Relaxed structures: ScAl3N4

Hydrostatic pressure was applied to ScAl3N4. The atoms and the lattice relaxed at each pressure.

ScAl3N4 (Amm2), at 5 GPa, relaxed in r2SCAN (VASP):
{"group": "Amm2", "cell": {"a": 3.146, "b": 6.338, "c": 8.936}, "sites": [["Al", "2b", 0.5, 0, 0.5016], ["Al", "4d", 0, 0.2475, 0.7496], ["N", "2a", 0, 0, 0.3742], ["N", "2a", 0, 0, 0.8607], ["N", "4e", 0.5, 0.2358, 0.6319], ["Sc", "2b", 0.5, 0, 0.0004]]}

ScAl3N4 (Amm2), at 5 GPa, relaxed in PBEsol (VASP):
{"group": "Amm2", "cell": {"a": 3.145, "b": 6.335, "c": 8.928}, "sites": [["Al", "2b", 0.5, 0, 0.5013], ["Al", "4d", 0, 0.248, 0.7497], ["N", "2a", 0, 0, 0.3742], ["N", "2a", 0, 0, 0.8618], ["N", "4e", 0.5, 0.2367, 0.6314], ["Sc", "2b", 0.5, 0, 0.0005]]}

ScAl3N4 (Amm2), at 10 GPa, relaxed in r2SCAN (VASP):
{"group": "Amm2", "cell": {"a": 3.122, "b": 6.291, "c": 8.868}, "sites": [["Al", "2b", 0.5, 0, 0.5016], ["Al", "4d", 0, 0.248, 0.7497], ["N", "2a", 0, 0, 0.3743], ["N", "2a", 0, 0, 0.8604], ["N", "4e", 0.5, 0.2357, 0.632], ["Sc", "2b", 0.5, 0, 0.0004]]}

ScAl3N4 (Amm2), at 10 GPa, relaxed in PBEsol (VASP):
{"group": "Amm2", "cell": {"a": 3.12, "b": 6.288, "c": 8.856}, "sites": [["Al", "2b", 0.5, 0, 0.5011], ["Al", "4d", 0, 0.2483, 0.7498], ["N", "2a", 0, 0, 0.3741], ["N", "2a", 0, 0, 0.8616], ["N", "4e", 0.5, 0.2364, 0.6314], ["Sc", "2b", 0.5, 0, 0.0007]]}

ScAl3N4 (Amm2), at 20 GPa, relaxed in r2SCAN (VASP):
{"group": "Amm2", "cell": {"a": 3.078, "b": 6.212, "c": 8.743}, "sites": [["Al", "2b", 0.5, 0, 0.5013], ["Al", "4d", 0, 0.2485, 0.7498], ["N", "2a", 0, 0, 0.374], ["N", "2a", 0, 0, 0.8601], ["N", "4e", 0.5, 0.2352, 0.632], ["Sc", "2b", 0.5, 0, 0.0009]]}

ScAl3N4 (Amm2), at 20 GPa, relaxed in PBEsol (VASP):
{"group": "Amm2", "cell": {"a": 3.075, "b": 6.208, "c": 8.726}, "sites": [["Al", "2b", 0.5, 0, 0.5008], ["Al", "4d", 0, 0.2488, 0.7499], ["N", "2a", 0, 0, 0.3737], ["N", "2a", 0, 0, 0.8614], ["N", "4e", 0.5, 0.2357, 0.6315], ["Sc", "2b", 0.5, 0, 0.0013]]}
